Relaxed structures: Cu2AuGaSe4

Superlattices of Cu2AuGaSe4 and Cu2AuGaS4 were built with (001) interfaces. Each has n planes of Se and then n of S, and n was varied. Each stands free: its atoms and lattice relaxed, so the two kinds of layer share one in-plane lattice. The two pure crystals are given unstrained, in the same structure.

Cu2AuGaSe4 (I-42m), relaxed in PBEsol (VASP):
{"group": "I-42m", "cell": {"a": 5.62, "c": 11.045}, "sites": [["Au", "2a", 0, 0, 0], ["Cu", "4d", 0, 0.5, 0.25], ["Ga", "2b", 0, 0, 0.5], ["Se", "8i", 0.2422, 0.2422, 0.6342]]}

Cu2AuGaSe2S2 (Fmm2), 1 + 1 superlattice, relaxed in PBEsol (VASP):
{"group": "Fmm2", "cell": {"a": 7.708, "b": 7.747, "c": 10.814}, "sites": [["Au", "4a", 0, 0, 0.0157], ["Cu", "8b", 0.25, 0.25, 0.2396], ["Ga", "4a", 0, 0, 0.5056], ["S", "8c", 0, 0.2371, 0.6335], ["Se", "8d", 0.2446, 0, 0.3663]]}

Cu2AuGaSe2S2 (P-42m), 2 + 2 superlattice, relaxed in PBEsol (VASP):
{"group": "P-42m", "cell": {"a": 5.461, "c": 10.829}, "sites": [["Au", "1a", 0, 0, 0], ["Au", "1b", 0.5, 0.5, 0.5], ["Cu", "4m", 0, 0.5, 0.2698], ["Ga", "1c", 0, 0, 0.5], ["Ga", "1d", 0.5, 0.5, 0], ["S", "4n", 0.2387, 0.2387, 0.6258], ["Se", "4n", 0.2569, 0.2569, 0.1417]]}

Cu2AuGaS4 (I-42m), relaxed in PBEsol (VASP):
{"group": "I-42m", "cell": {"a": 5.342, "c": 10.483}, "sites": [["Au", "2a", 0, 0, 0], ["Cu", "4d", 0, 0.5, 0.25], ["Ga", "2b", 0, 0, 0.5], ["S", "8i", 0.2395, 0.2395, 0.6337]]}
